Crystal record: Eu2Fe15Ga2B3 (R-3m)

The starting structure is that of Sm2Fe15Ga2C3 (R-3m), with Sm replaced by Eu, and C replaced by B.

VASP relaxed the atoms and the lattice in PBE+U, with PBE PAW potentials (B, Fe_pv, Ga_d, Eu), a 520 eV cutoff, Gaussian smearing of 0.1 eV, U = 6 eV on Eu f and 4×4×4 k-points along the computed cell's own vectors. The spins are collinear and spin–orbit coupling is left out, so no moment has an orbital part. An atom's moment is the part within a sphere round it, so the atoms' moments needn't add up to the cell's. In a test, such moments on V to Ni lay typically 0.2 to 0.4 μB from measured ordered moments.

Computing times, on virtual CPUs of a shared server
Method | k-points | Work | Runs | Total CPU time
PBE+U (VASP) | 4×4×4 | 1 cell of 22 atoms, relaxed | 3 | 23 h
A total includes any relaxation, mostly from another method's geometry, and further runs for band edges, spin states, other properties or references, whose cells and meshes can differ.

The PBE+U formation energy is against the pure elements, each relaxed by the same method, and has no fitted corrections. In a test on known compounds, such values lay typically 0.05 eV per atom from measured enthalpies, and over 0.18 in one case of ten. It doesn't show whether the crystal is stable against other compounds.

The crystal is trigonal (R-3m). Its 22-atom cell in fractional coordinates:
a, b, c = 6.602, 6.602, 6.602 Å; α, β, γ = 83.97°, 83.97°, 83.97°
B 0.5 0 0.5
B 0.5 0.5 0
B 0 0.5 0.5
Fe 0 0.5 0
Fe 0 0 0.5
Fe 0.5 0 0
Fe 0.2795 0 0.7205
Fe 0.7205 0.2795 0
Fe 0 0.7205 0.2795
Fe 0.2795 0.7205 0
Fe 0 0.2795 0.7205
Fe 0.7205 0 0.2795
Fe 0.3388 0.8526 0.3388
Fe 0.3388 0.3388 0.8526
Fe 0.8526 0.3388 0.3388
Fe 0.6612 0.1474 0.6612
Fe 0.6612 0.6612 0.1474
Fe 0.1474 0.6612 0.6612
Ga 0.8945 0.8945 0.8945
Ga 0.1055 0.1055 0.1055
Eu 0.6462 0.6462 0.6462
Eu 0.3538 0.3538 0.3538

Spin moments in μB, in the same order of atoms:
PBE+U: −0.20 −0.20 −0.20 2.30 2.30 2.30 1.93 1.93 1.93 1.93 1.93 1.93 2.15 2.15 2.15 2.15 2.15 2.15 −0.10 −0.10 −6.73 −6.73

Property | Method and value
Net spin moment of the 22-atom cell | PBE+U gives 15.26 μB
Formation energy | PBE+U gives −0.002 eV/atom
Volume | PBE+U gives 12.88 Å³ per atom

In PBE+U the state given has antiparallel spins that don't cancel, and no gap or one of under 0.1 eV. Its spins started with sizes of 3 μB on Fe and 7 μB on Eu. The crystal was relaxed from a start with the spin of Eu opposed to those of the 3d metals. No other order was tried, so the true one is left open. The relaxation kept the symmetry of the atoms and their starting spins. Any distortions of under 0.02 Å were then averaged out.